Relaxed structures: BePbZn6S8

One point defect at a time was put into BePbZn6S8: S vacancy (site 3 of 8); Be-on-Zn antisite (site 1 of 6); Zn vacancy (site 2 of 6). The perfect cell has 32 atoms. Its lattice was held, and the atoms relaxed.

BePbZn6S8 (Cm), relaxed in r2SCAN:
{"group": "Cm", "cell": {"a": 25.521, "b": 3.791, "c": 6.753, "beta": 94.81}, "sites": [["Be", "2a", 0.13, 0.5, 0.8884], ["Pb", "2a", 0.1192, 0, 0.3893], ["S", "2a", 0.0096, 0, 0.3247], ["S", "2a", 0.0404, 0.5, 0.8356], ["S", "2a", 0.1592, 0, 0.7841], ["S", "2a", 0.1657, 0.5, 0.1778], ["S", "2a", 0.2771, 0.5, 0.594], ["S", "2a", 0.2887, 0, 0.0938], ["S", "2a", 0.4006, 0, 0.4713], ["S", "2a", 0.4081, 0.5, 0.9512], ["Zn", "2a", 0.001, 0, 0.9762], ["Zn", "2a", 0.2502, 0, 0.7654], ["Zn", "2a", 0.2572, 0.5, 0.2459], ["Zn", "2a", 0.3694, 0.5, 0.6238], ["Zn", "2a", 0.3809, 0, 0.1228], ["Zn", "2a", 0.4928, 0, 0.5056]]}

BePbZn6S8 (Cm), relaxed in r2SCAN+rVV10:
{"group": "Cm", "cell": {"a": 25.416, "b": 3.772, "c": 6.725, "beta": 94.59}, "sites": [["Be", "2a", 0.1301, 0.5, 0.8905], ["Pb", "2a", 0.1185, 0, 0.395], ["S", "2a", 0.0091, 0, 0.3201], ["S", "2a", 0.0408, 0.5, 0.8318], ["S", "2a", 0.1598, 0, 0.7885], ["S", "2a", 0.1652, 0.5, 0.1819], ["S", "2a", 0.2769, 0.5, 0.5942], ["S", "2a", 0.2889, 0, 0.0947], ["S", "2a", 0.4007, 0, 0.4703], ["S", "2a", 0.4081, 0.5, 0.949], ["Zn", "2a", 0.0011, 0, 0.9719], ["Zn", "2a", 0.2506, 0, 0.7669], ["Zn", "2a", 0.2569, 0.5, 0.2466], ["Zn", "2a", 0.3691, 0.5, 0.6228], ["Zn", "2a", 0.3813, 0, 0.1223], ["Zn", "2a", 0.4929, 0, 0.5035]]}

A neutral S vacancy (site 3 of 8) in BePbZn6S8 (Cm), 32-atom cell, relaxed in r2SCAN:
31
Lattice="0 7.5817 0 0.578 -3.7908 -6.7286 -12.7607 1.8954 -0.0211" pbc="T T T"
S -4.977 -1.814 -6.003
S -4.989 1.818 -6.014
Zn -2.642 1.88 -5.859
Zn -2.624 -1.879 -5.842
S -8.149 3.785 -5.602
Zn -5.763 3.793 -5.101
Zn -6.221 0.004 -4.905
S -11.801 1.916 -4.479
S -11.79 5.661 -4.459
Pb -8.854 1.51 -4.39
Pb -8.86 6.066 -4.41
S -2.215 1.886 -3.529
S -2.158 5.695 -3.518
Zn 0.204 -1.895 -3.388
Zn 0.115 1.89 -3.403
S -5.457 3.794 -2.721
S -5.422 -0.001 -2.567
Zn -3.08 3.801 -2.494
Zn -3.076 -0.01 -2.441
S -8.693 1.966 -1.609
S -8.701 5.622 -1.627
Zn -6.223 1.924 -1.504
Zn -6.239 5.661 -1.512
Be -9.711 3.792 -1.405
S -11.753 3.787 -1.117
S -11.7 7.585 -1.099
Be -9.577 7.582 -0.839
S -2.335 3.792 -0.25
S -2.326 7.581 -0.203
Zn -12.738 5.72 -0.05
Zn -12.734 9.442 -0.029

A neutral S vacancy (site 3 of 8) in BePbZn6S8 (Cm), 32-atom cell, relaxed in PBEsol:
31
Lattice="0 7.5326 0 0.5777 -3.7663 -6.6865 -12.6518 1.8832 -0.0122" pbc="T T T"
S -4.935 -1.807 -5.967
S -4.945 1.813 -5.979
Zn -2.597 -1.871 -5.818
Zn -2.612 1.871 -5.832
S -8.1 3.759 -5.519
Zn -5.738 3.768 -5.058
Zn -6.199 0.005 -4.952
S -11.66 1.895 -4.472
S -11.664 5.631 -4.458
Pb -8.797 1.506 -4.284
Pb -8.812 6.022 -4.316
S -2.17 1.873 -3.521
S -2.127 5.659 -3.511
Zn 0.217 -1.882 -3.373
Zn 0.155 1.875 -3.388
S -5.408 3.769 -2.7
S -5.409 0.001 -2.601
Zn -3.069 -0.007 -2.454
Zn -3.049 3.773 -2.492
Zn -6.176 1.904 -1.496
S -8.606 1.95 -1.505
S -8.615 5.59 -1.534
Zn -6.19 5.634 -1.505
Be -9.59 3.769 -1.267
S -11.652 3.762 -1.116
S -11.598 7.535 -1.104
Be -9.479 7.532 -0.803
S -2.315 3.767 -0.259
S -2.316 7.532 -0.227
Zn -12.628 5.677 -0.074
Zn -12.631 9.385 -0.06

A neutral S vacancy (site 3 of 8) in BePbZn6S8 (Cm), 32-atom cell, relaxed in r2SCAN+rVV10:
31
Lattice="0 7.544 0 0.5622 -3.772 -6.701 -12.7079 1.886 -0.0465" pbc="T T T"
S -4.966 -1.803 -5.989
S -4.979 1.807 -6
Zn -2.621 -1.87 -5.823
Zn -2.64 1.87 -5.84
S -8.133 3.765 -5.589
Zn -5.758 3.774 -5.09
Zn -6.208 0.004 -4.908
S -11.752 1.91 -4.493
S -11.743 5.629 -4.472
Pb -8.826 1.497 -4.381
Pb -8.832 6.041 -4.403
S -2.213 1.876 -3.521
S -2.151 5.667 -3.512
Zn 0.203 -1.885 -3.376
Zn 0.109 1.88 -3.383
S -5.444 3.776 -2.723
S -5.412 -0.001 -2.578
Zn -3.078 3.783 -2.492
Zn -3.074 -0.011 -2.439
S -8.655 1.955 -1.606
S -8.665 5.596 -1.626
Zn -6.204 1.914 -1.507
Zn -6.221 5.634 -1.515
Be -9.67 3.773 -1.403
S -11.711 3.768 -1.138
S -11.652 7.548 -1.129
Be -9.535 7.545 -0.855
S -2.324 3.773 -0.259
S -2.318 7.543 -0.212
Zn -12.686 5.693 -0.082
Zn -12.683 9.394 -0.061

A neutral Be-on-Zn antisite (site 1 of 6) in BePbZn6S8 (Cm), 32-atom cell, relaxed in r2SCAN:
32
Lattice="0 7.5817 0 0.578 -3.7908 -6.7286 -12.7607 1.8954 -0.0211" pbc="T T T"
S -4.842 -1.924 -6.121
S -4.852 1.924 -6.116
Zn -2.495 -1.926 -5.935
Zn -2.5 1.927 -5.93
S -7.963 -0.017 -5.583
S -8.116 3.809 -5.505
Zn -5.68 -0.004 -5.091
Zn -5.792 3.795 -5.08
S -12.103 5.674 -4.686
S -12.118 1.906 -4.554
Pb -9.355 1.825 -4.145
Pb -9.365 5.763 -4.128
S -2.225 1.915 -3.577
S -2.221 5.668 -3.583
Zn 0.108 5.672 -3.351
Zn 0.107 1.908 -3.323
S -5.412 -0.007 -2.733
S -5.484 3.797 -2.735
Zn -3.051 -0.002 -2.533
Zn -3.137 3.794 -2.54
Zn -6.247 1.883 -1.594
Zn -6.28 5.699 -1.583
S -8.596 1.881 -1.478
S -8.636 5.699 -1.443
S -11.738 7.682 -1.061
S -11.728 3.689 -1.045
Be -9.394 3.766 -0.752
Be -9.458 7.607 -0.738
S -2.336 3.793 -0.337
S -2.152 7.58 -0.346
Zn -12.739 5.686 -0.172
Be 0.008 -0.002 -0.106

A neutral Be-on-Zn antisite (site 1 of 6) in BePbZn6S8 (Cm), 32-atom cell, relaxed in PBEsol:
32
Lattice="0 7.5326 0 0.5777 -3.7663 -6.6865 -12.6518 1.8832 -0.0122" pbc="T T T"
S -4.793 -1.919 -6.078
S -4.802 1.918 -6.073
Zn -2.462 -1.918 -5.892
Zn -2.465 1.919 -5.885
S -7.87 -0.021 -5.578
S -8.07 3.782 -5.459
Zn -5.614 -0.004 -5.056
Zn -5.758 3.77 -5.041
S -11.995 5.635 -4.649
S -12.012 1.899 -4.517
Pb -9.27 1.778 -4.114
Pb -9.278 5.756 -4.093
S -2.191 5.63 -3.556
S -2.195 1.905 -3.548
Zn 0.125 1.9 -3.289
Zn 0.125 5.635 -3.325
S -5.365 -0.007 -2.712
S -5.443 3.773 -2.712
Zn -3.021 -0.001 -2.513
Zn -3.113 3.77 -2.521
Zn -6.199 1.869 -1.579
Zn -6.232 5.664 -1.567
S -8.533 1.863 -1.459
S -8.574 5.666 -1.419
S -11.621 3.664 -1.027
S -11.639 7.635 -1.048
Be -9.339 3.74 -0.76
Be -9.403 7.557 -0.734
S -2.315 3.769 -0.329
S -2.123 7.532 -0.34
Zn -12.626 5.652 -0.165
Be -12.633 1.88 -0.121

A neutral Be-on-Zn antisite (site 1 of 6) in BePbZn6S8 (Cm), 32-atom cell, relaxed in r2SCAN+rVV10:
32
Lattice="0 7.544 0 0.5622 -3.772 -6.701 -12.7079 1.886 -0.0465" pbc="T T T"
S -4.829 -1.921 -6.102
S -4.838 1.921 -6.096
Zn -2.489 -1.921 -5.923
Zn -2.492 1.921 -5.915
S -7.932 -0.017 -5.567
S -8.125 3.792 -5.462
Zn -5.657 -0.003 -5.078
Zn -5.799 3.777 -5.064
S -12.062 5.64 -4.717
S -12.088 1.899 -4.586
Pb -9.344 1.793 -4.117
Pb -9.349 5.761 -4.096
S -2.221 1.907 -3.573
S -2.217 5.637 -3.582
Zn 0.104 5.64 -3.354
Zn 0.105 1.9 -3.316
S -5.394 -0.007 -2.731
S -5.475 3.779 -2.732
Zn -3.045 -0.002 -2.535
Zn -3.139 3.775 -2.543
Zn -6.219 1.871 -1.591
Zn -6.252 5.673 -1.579
S -8.554 1.868 -1.468
S -8.594 5.674 -1.427
S -11.67 3.67 -1.082
S -11.685 7.643 -1.104
Be -9.353 3.747 -0.759
Be -9.426 7.569 -0.737
S -2.329 3.774 -0.353
S -2.136 7.542 -0.365
Be -12.691 1.882 -0.177
Zn -12.685 5.658 -0.222

A neutral Zn vacancy (site 2 of 6) in BePbZn6S8 (Cm), 32-atom cell, relaxed in r2SCAN:
31
Lattice="0 7.5817 0 0.578 -3.7908 -6.7286 -12.7607 1.8954 -0.0211" pbc="T T T"
S -4.916 -1.895 -6.09
S -4.886 1.896 -6.11
Zn -2.504 -1.894 -5.956
S -8.157 -0.006 -5.626
S -8.166 3.789 -5.632
Zn -5.668 0.055 -5.071
Zn -5.666 3.738 -5.071
S -11.897 1.9 -4.54
S -11.899 5.681 -4.537
Pb -9.27 1.892 -4.123
Pb -9.278 5.681 -4.137
S -2.211 1.895 -3.599
S -2.193 5.686 -3.571
Zn 0.029 1.891 -3.331
Zn 0.101 5.689 -3.337
S -5.443 -0.006 -2.732
S -5.446 3.798 -2.731
Zn -2.984 0.057 -2.464
Zn -2.984 3.732 -2.464
Zn -6.186 1.895 -1.592
S -8.651 1.896 -1.456
S -8.674 5.692 -1.48
Zn -6.19 5.688 -1.539
S -11.685 3.789 -1.135
S -11.709 7.585 -1.13
Be -9.575 3.793 -0.825
Be -9.586 7.584 -0.829
S -2.336 3.834 -0.257
S -2.337 7.54 -0.255
Zn -0.071 0.018 -0.181
Zn -0.069 3.774 -0.181

A neutral Zn vacancy (site 2 of 6) in BePbZn6S8 (Cm), 32-atom cell, relaxed in PBEsol:
31
Lattice="0 7.5326 0 0.5777 -3.7663 -6.6865 -12.6518 1.8832 -0.0122" pbc="T T T"
S -4.79 1.879 -6.065
S -4.871 -1.885 -6.047
Zn -2.482 -1.881 -5.916
S -8.074 -0.011 -5.591
S -8.075 3.76 -5.602
Zn -5.634 0.059 -5.043
Zn -5.63 3.702 -5.044
S -11.792 1.894 -4.506
S -11.796 5.648 -4.504
Pb -9.177 1.878 -4.087
Pb -9.184 5.637 -4.091
S -2.197 1.885 -3.597
S -2.176 5.652 -3.547
Zn 0.036 1.886 -3.307
Zn 0.111 5.656 -3.317
S -5.394 -0.008 -2.713
S -5.396 3.774 -2.714
Zn -2.962 0.064 -2.446
Zn -2.963 3.707 -2.447
Zn -6.133 1.882 -1.58
Zn -6.137 5.65 -1.516
S -8.575 1.882 -1.427
S -8.592 5.653 -1.44
S -11.596 3.767 -1.122
S -11.614 7.537 -1.117
Be -9.496 3.769 -0.821
Be -9.506 7.532 -0.826
Zn -0.072 0.019 -0.18
S -2.331 3.829 -0.243
Zn -0.07 3.753 -0.18
S -2.332 7.473 -0.241

A neutral Zn vacancy (site 2 of 6) in BePbZn6S8 (Cm), 32-atom cell, relaxed in r2SCAN+rVV10:
31
Lattice="0 7.544 0 0.5622 -3.772 -6.701 -12.7079 1.886 -0.0465" pbc="T T T"
S -4.905 -1.886 -6.074
S -4.843 1.885 -6.097
Zn -2.505 -1.884 -5.937
S -8.129 -0.004 -5.612
S -8.133 3.765 -5.62
Zn -5.655 0.059 -5.062
Zn -5.652 3.712 -5.063
S -11.861 1.892 -4.559
S -11.856 5.654 -4.554
Pb -9.246 1.883 -4.11
Pb -9.244 5.65 -4.127
S -2.218 1.887 -3.609
S -2.195 5.658 -3.563
Zn 0.016 1.884 -3.324
Zn 0.093 5.661 -3.327
S -5.429 -0.006 -2.732
S -5.433 3.779 -2.733
Zn -2.985 0.06 -2.459
Zn -2.987 3.712 -2.46
Zn -6.164 1.885 -1.592
S -8.611 1.886 -1.455
S -8.631 5.663 -1.48
Zn -6.166 5.659 -1.536
S -11.64 3.771 -1.165
S -11.658 7.548 -1.157
Be -9.536 3.774 -0.837
Be -9.544 7.546 -0.842
S -2.337 3.831 -0.257
S -2.337 7.488 -0.254
Zn -0.075 0.017 -0.189
Zn -0.074 3.758 -0.19
